Trigonal Ir3NiSi4 from first principles

This crystal was built from Co3NiSi4 (R3; itself made from CoSi by substitution) by replacing Co by Ir.

How was it computed?
Structure relaxed by PBEsol in the program VASP. Relaxed separately: the machine-learned potential MACE-MPA-0.

Computing times, on virtual CPUs of a shared server
Method | k-points | One run
PBEsol (VASP) | 9×9×9 | 3.4 min on 2 CPUs
revTPSS (VASP) | 9×9×9 | 4.8 min on 16 CPUs
MACE-MPA-0 | n/a | under 1 s on 1 CPU
One run is the wall time to compute the 8-atom cell from scratch, at fixed geometry with those k-points, plus any analysis of its bands, orbitals and charges, which differs between methods.

The density of states is a broadened average over interpolated bands, and can be 20% or more from the value at the Fermi level itself. The properties listed below are for a state with no moment on Ni.

What does the calculation predict?
Property | PBEsol | MACE-MPA-0
Formation energy (eV/atom) | −0.624 | −0.556
Volume per atom (Å³) | 12.79 | 12.85
Bulk modulus (GPa) | n/a | 250
Density of states at E_F (states/eV per atom) | 0.29 | n/a

It has no band gap in PBEsol.

What is known of its stability?
At 0 K, MACE-MPA-0 finds no imaginary vibration in a supercell of 64 atoms.

Where are the atoms?
The crystal is trigonal (R3). Its primitive cell in POSCAR format:
Ir3NiSi4
1.0
1.9096 3.3075 2.6991
-3.8192 0 2.6991
1.9096 -3.3075 2.6991
Si Ir Ni
4 3 1
Direct
0.3478 0.8421 0.1637
0.6541 0.6541 0.6541
0.1637 0.3478 0.8421
0.8421 0.1637 0.3478
0.6529 0.1682 0.8431
0.8431 0.6529 0.1682
0.1682 0.8431 0.6529
0.3281 0.3281 0.3281